Relaxed structures: In4GaP4As

In In4GaP4As, every Ga atom was replaced by B or Al. Each began in the structure of In4GaP4As, and the atoms and the lattice relaxed within its symmetry.

In4GaP4As (Imm2), relaxed in SCAN (VASP):
{"group": "Imm2", "cell": {"a": 4.125, "b": 4.126, "c": 29.25}, "sites": [["As", "2b", 0, 0.5, 0.5528], ["Ga", "2a", 0, 0, 0.2013], ["In", "2a", 0, 0, 0.3972], ["In", "2a", 0, 0, 0.6069], ["In", "2a", 0, 0, 0.7958], ["In", "2a", 0, 0, 0.9988], ["P", "2b", 0, 0.5, 0.158], ["P", "2b", 0, 0.5, 0.3465], ["P", "2b", 0, 0.5, 0.7448], ["P", "2b", 0, 0.5, 0.948]]}

In4BP4As (Imm2), unstable to distortion according to a learned potential, relaxed in SCAN (VASP):
{"group": "Imm2", "cell": {"a": 3.95, "b": 3.954, "c": 29.247}, "sites": [["As", "2b", 0, 0.5, 0.9427], ["B", "2a", 0, 0, 0.7986], ["In", "2a", 0, 0, 0.2108], ["In", "2a", 0, 0, 0.3864], ["In", "2a", 0, 0, 0.6051], ["In", "2a", 0, 0, 0.9991], ["P", "2b", 0, 0.5, 0.158], ["P", "2b", 0, 0.5, 0.3328], ["P", "2b", 0, 0.5, 0.5521], ["P", "2b", 0, 0.5, 0.7644]]}

In4BP4As (Imm2), unstable to distortion according to a learned potential, relaxed in LDA (CP2K):
{"group": "Imm2", "cell": {"a": 3.921, "b": 3.922, "c": 28.953}, "sites": [["As", "2a", 0, 0, 0.9423], ["B", "2b", 0, 0.5, 0.7986], ["In", "2b", 0, 0.5, 0.2114], ["In", "2b", 0, 0.5, 0.3858], ["In", "2b", 0, 0.5, 0.6053], ["In", "2b", 0, 0.5, 0.9989], ["P", "2a", 0, 0, 0.1584], ["P", "2a", 0, 0, 0.332], ["P", "2a", 0, 0, 0.5521], ["P", "2a", 0, 0, 0.7652]]}

In4AlP4As (Imm2), relaxed in PBE (VASP):
{"group": "Imm2", "cell": {"a": 4.176, "b": 4.176, "c": 29.536}, "sites": [["Al", "2b", 0, 0.5, 0.2015], ["As", "2a", 0, 0, 0.5532], ["In", "2b", 0, 0.5, 0.3968], ["In", "2b", 0, 0.5, 0.6078], ["In", "2b", 0, 0.5, 0.7952], ["In", "2b", 0, 0.5, 0.9987], ["P", "2a", 0, 0, 0.1592], ["P", "2a", 0, 0, 0.346], ["P", "2a", 0, 0, 0.7438], ["P", "2a", 0, 0, 0.9478]]}

In4AlP4As (Imm2), relaxed in SCAN (VASP):
{"group": "Imm2", "cell": {"a": 4.128, "b": 4.13, "c": 29.179}, "sites": [["Al", "2a", 0, 0, 0.7985], ["As", "2b", 0, 0.5, 0.947], ["In", "2a", 0, 0, 0.0012], ["In", "2a", 0, 0, 0.2045], ["In", "2a", 0, 0, 0.3926], ["In", "2a", 0, 0, 0.603], ["P", "2b", 0, 0.5, 0.1538], ["P", "2b", 0, 0.5, 0.3412], ["P", "2b", 0, 0.5, 0.5522], ["P", "2b", 0, 0.5, 0.7559]]}

In4AlP4As (Imm2), relaxed in LDA (CP2K):
{"group": "Imm2", "cell": {"a": 4.1, "b": 4.1, "c": 28.942}, "sites": [["Al", "2b", 0, 0.5, 0.7985], ["As", "2a", 0, 0, 0.9469], ["In", "2b", 0, 0.5, 0.0012], ["In", "2b", 0, 0.5, 0.2046], ["In", "2b", 0, 0.5, 0.3926], ["In", "2b", 0, 0.5, 0.603], ["P", "2a", 0, 0, 0.1538], ["P", "2a", 0, 0, 0.3411], ["P", "2a", 0, 0, 0.5521], ["P", "2a", 0, 0, 0.756]]}
